Crystal record: Hf4ZrO10 (C2/m)

The starting structure is that of HfO2 (Fm-3m), with 1/5 of the Hf replaced by Zr in one ordered arrangement.

How was it computed?
Structure relaxed by PBEsol in the program VASP. Relaxed separately: the machine-learned potential SevenNet-l3i5.

Computing times, on virtual CPUs of a shared server
Method | k-points | One run
PBEsol (VASP) | 7×7×7 | 2.4 min on 8 CPUs
SevenNet-l3i5 | n/a | 1 s on 1 CPU
One run is the wall time to compute the 15-atom cell from scratch, at fixed geometry with those k-points, plus any analysis of its bands, orbitals and charges, which differs between methods.

A machine-learned potential finds that this structure, once disturbed, distorts and gains at least 35 meV per atom.

What does the calculation predict?
Property | PBEsol | SevenNet-l3i5
Band gap (eV) | 3.60 | n/a
Formation energy (eV/atom) | −3.599 | −3.430
Volume per atom (Å³) | 10.60 | 11.00
Bulk modulus (GPa) | n/a | 248

In PBEsol the gap is nearly direct; the valence edge is mainly O p; the conduction edge is mainly Zr d and Hf d.

What is known of its stability?
At 0 K, SevenNet-l3i5 finds it unstable, with imaginary vibration in a supercell of 60 atoms (down to 205i cm⁻¹).

Where are the atoms?
The crystal is monoclinic (C2/m). Its primitive cell in POSCAR format:
Hf4ZrO10
1.0
0 -3.5565 0
-5.8976 1.7783 0
-1.6085 1.7783 -7.5824
O Zr Hf
10 1 4
Direct
0.8998 0.449 0.3505
0.1002 0.551 0.6495
0.2986 0.6478 0.9495
0.4993 0.7472 0.2514
0.6999 0.8504 0.5494
0.899 0.95 0.848
0.101 0.05 0.152
0.3001 0.1496 0.4506
0.5007 0.2528 0.7486
0.7014 0.3522 0.0505
0.5 0 0
0.6997 0.5998 0.7996
0.1002 0.7994 0.401
0.8998 0.2006 0.599
0.3003 0.4002 0.2004

Hf has 8 O at 2.16 to 2.18 Å; Zr has 8 O at 2.19 Å.